Computed properties of CdRhNiIn (F-43m)

This crystal was modelled from MgRhNiIn (F-43m) by replacing Mg by Cd.

Structure relaxed by r2SCAN in our DFT code. Also run on that structure: RPA@r2SCAN (VASP). Relaxed separately: the hybrid HSE06 (our DFT code) and the machine-learned potential MACE-MPA-0.

Computing times, on virtual CPUs of a shared AMD EPYC server
Method | k-points | One run
r2SCAN (our DFT code) | 10×10×10 | 28 s on 1 CPU
MS-B86bl (VASP) | 10×10×10 | not given
r2SCAN+rVV10 (our DFT code) | 10×10×10 | 18 s on 1 CPU
HSE06 (our DFT code) | 8×8×8 | 34 s on 4 CPUs
RPA@r2SCAN (VASP) | n/a | not given
MACE-MPA-0 | n/a | under 1 s on 1 CPU
One run is the wall time to compute the 4-atom cell from scratch, at fixed geometry with those k-points, plus any analysis of its bands, orbitals and charges, which differs between methods. The RPA's time for a cell covers about twenty starts of its program, on the primitive cell and several k-meshes, which count as one run.

The properties listed below are for a state with no moment on Ni. The RPA's numerical error is about 5 meV per atom in a crystal with a clear gap and 15 in one without, or at times three times that, so it doesn't resolve smaller differences. Its formation energies count from magnetic elements whose own energies can be 0.1 to 0.2 eV per atom off. The Fermi velocity is from interpolated bands, which at times puts it 10 to 20% too low. HSE06 tends to make a metal's bands too wide and its moments too large, so a GGA is often nearer to measurement. The density of states is a broadened average over interpolated bands, and can be 20% or more from the value at the Fermi level itself.

The crystal is cubic (F-43m). Its primitive cell in POSCAR format:
CdRhNiIn
1.0
0 3.1539 3.1539
3.1539 0 3.1539
3.1539 3.1539 0
Cd Ni Rh In
1 1 1 1
Direct
0 0 0
0.75 0.75 0.75
0.25 0.25 0.25
0.5 0.5 0.5

At 0 K, r2SCAN finds no imaginary vibration at the zone centre, though HSE06 finds it unstable against strain.

Property | r2SCAN | HSE06 | RPA@r2SCAN | MACE-MPA-0
Formation energy (eV/atom) | −0.194 | −0.285 | −0.239 | −0.163
Volume per atom (Å³) | 15.69 | 15.70 | n/a | 16.24
Bulk modulus (GPa) | n/a | n/a | n/a | 127
Density of states at E_F (states/eV per atom) | 0.59 | 0.46 | n/a | n/a
Highest phonon at Γ (cm⁻¹) | 189 | 187 | n/a | 167
Mean Fermi velocity (10⁵ m/s) | 4.7 | 5.8 | n/a | n/a

It has no band gap in r2SCAN, and the states at the Fermi level are mainly Ni d and Rh d. It has none in HSE06 either.